Computed properties of Ga4AlBAs6 (Cm)

Ga4AlBAs6 was modelled from Ga4AlBN6 (Cm; itself made from GaN by substitution) by replacing N by As.

We optimised the atoms and lattice with plane-wave PBEsol in VASP, keeping the symmetry. We then ran the hybrid HSE06@PBE (GPAW) on the result. For comparison we relaxed it with the machine-learned potential MACE-MPA-0.

Computing times, on virtual CPUs of a shared server
Method | k-points | One run
PBEsol (VASP) | 7×7×3 | not given
HSE06@PBE (GPAW) | 4×4×2 | 6.3 min on 4 CPUs
MACE-MPA-0 | n/a | under 1 s on 1 CPU
One run is the wall time to compute the 12-atom cell from scratch, at fixed geometry with those k-points, plus any analysis of its bands, orbitals and charges, which differs between methods.

The crystal is monoclinic (Cm). Its primitive cell in fractional coordinates:
a, b, c = 3.884, 7.529, 9.297 Å; α, β, γ = 105.21°, 90°, 104.95°
B 0.7826 0.5652 0.5602
As 0.2 0.3999 0.4998
As 0.5695 0.139 0.7618
As 0.5091 0.0181 0.1582
As 0.8921 0.7843 0.4466
As 0.8415 0.6829 0.7923
As 0.2346 0.4693 0.0918
Al 0.1133 0.2266 0.2288
Ga 0.0594 0.1188 0.6063
Ga 0.3824 0.7648 0.2864
Ga 0.7243 0.4486 0.9354
Ga 0.4413 0.8825 0.8824

Al has 4 As at 2.44 to 2.49 Å; Ga has 4 As at 2.39 to 2.50 Å; B has 4 As at 2.09 to 2.27 Å.

At 0 K, MACE-MPA-0 finds no imaginary vibration in a supercell of 24 atoms.

Property | Method and value
Band gap (eV) | PBEsol gives 0.14, HSE06@PBE gives 0.75
Formation energy (eV/atom) | PBEsol gives −0.190, MACE-MPA-0 gives −0.216
Volume per atom (Å³) | PBEsol gives 21.07, MACE-MPA-0 gives 22.06
Bulk modulus (GPa) | MACE-MPA-0 gives 69

The PBEsol gap is so narrow that the bands may be crossed or inverted.